Orthorhombic Li2PbTiSe4 from first principles

The starting structure is that of LiFeO2 (Pmmn), with Fe replaced by equal parts of Pb and Ti and O replaced by Se in one ordered arrangement.

VASP relaxed the cell in PBEsol, with PBE PAW potentials (Li_sv, Ti_sv, Se, Pb_d), a 520 eV cutoff, Gaussian smearing of 0.1 eV. A copy was also relaxed with the machine-learned potential PET-OMat-S.

Computing times, on virtual CPUs of a shared server
Method | k-points | One run
PBEsol (VASP) | 11×8×5 | 3 min on 2 CPUs
PET-OMat-S | n/a | under 1 s on 1 CPU
One run is the wall time to compute the 8-atom cell from scratch, at fixed geometry with those k-points, plus any analysis of its bands, orbitals and charges, which differs between methods.

A machine-learned potential finds that this structure, once disturbed, distorts and gains at least 21 meV per atom. The density of states is a broadened average over interpolated bands, and can be 20% or more from the value at the Fermi level itself.

Orthorhombic, Pmm2 (No. 25), with a = 3.794 Å, b = 5.277 Å, c = 8.724 Å
Li 1a (0, 0, 0.062), 1d (1/2, 1/2, 0.862)
Ti 1a (0, 0, 0.662)
Se 1c (1/2, 0, 0.465), 1c (1/2, 0, 0.861), 1b (0, 1/2, 0.103), 1b (0, 1/2, 0.642)
Pb 1d (1/2, 1/2, 0.343)

Property | Method and value
Formation energy (eV/atom) | PBEsol gives −0.923, PET-OMat-S gives −0.931
Volume per atom (Å³) | PBEsol gives 21.83, PET-OMat-S gives 23.17
Density of states at E_F (states/eV per atom) | PBEsol gives 0.24

It has no band gap in PBEsol, and the states at the Fermi level are mainly Ti d and Se p.

At 0 K, PET-OMat-S finds it unstable, with imaginary vibration at the zone centre (down to 170i cm⁻¹).